Crystal record: BaGa2Si2O8 (P-3)

BaGa2Si2O8 was built from BaAl2Si2O8 (P-3) by replacing Al by Ga.

Quantum ESPRESSO relaxed the cell in PBEsol, with GBRV 1.5 ultrasoft PBEsol pseudopotentials, cutoffs of 50 Ry for the orbitals and 400 Ry for the density, and Gaussian smearing of 0.02 eV. That geometry also served for the hybrid HSE06@PBE (GPAW). A copy was also relaxed with the machine-learned potential SevenNet-l3i5.

Computing times, on virtual CPUs of a shared server
Method | k-points | One run
PBEsol (Quantum ESPRESSO) | 5×5×3 | not given
MS2 (GPAW) | 5×5×3 | 10 min on 6 CPUs
HSE06@PBE (GPAW) | 3×3×2 | 92 s on 4 CPUs
SevenNet-l3i5 | n/a | under 1 s on 1 CPU
One run is the wall time to compute the 13-atom cell from scratch, at fixed geometry with those k-points, plus any analysis of its bands, orbitals and charges, which differs between methods.

The crystal is trigonal (P-3). Its primitive cell in POSCAR format:
BaGa2Si2O8
1.0
5.3304 0 0
-2.6652 -4.6163 0
0 0 -8.021
O Ga Si Ba
8 2 2 1
Direct
0.3333 0.6667 0.5206
0.6667 0.3333 0.4794
0.596 0.0182 0.2041
0.9818 0.5778 0.2041
0.4222 0.404 0.2041
0.404 0.9818 0.7959
0.0182 0.4222 0.7959
0.5778 0.596 0.7959
0.3333 0.6667 0.2986
0.6667 0.3333 0.7014
0.3333 0.6667 0.7191
0.6667 0.3333 0.2809
0 0 0

Ba has 6 O at 2.75 Å; Ga has 4 O at 1.78 to 1.85 Å; Si has 4 O at 1.59 to 1.65 Å.

Property | Method and value
Band gap (eV) | PBEsol gives 4.23, HSE06@PBE gives 6.10
Formation energy (eV/atom) | PBEsol gives −2.610, SevenNet-l3i5 gives −2.547
Volume per atom (Å³) | PBEsol gives 15.18, SevenNet-l3i5 gives 15.72
Bulk modulus (GPa) | SevenNet-l3i5 gives 79
Harmonic-mean electron mass (m_e) | PBEsol gives 0.455

In PBEsol the gap is indirect; the valence edge is mainly O p.

At 0 K, SevenNet-l3i5 finds no imaginary vibration in a supercell of 52 atoms.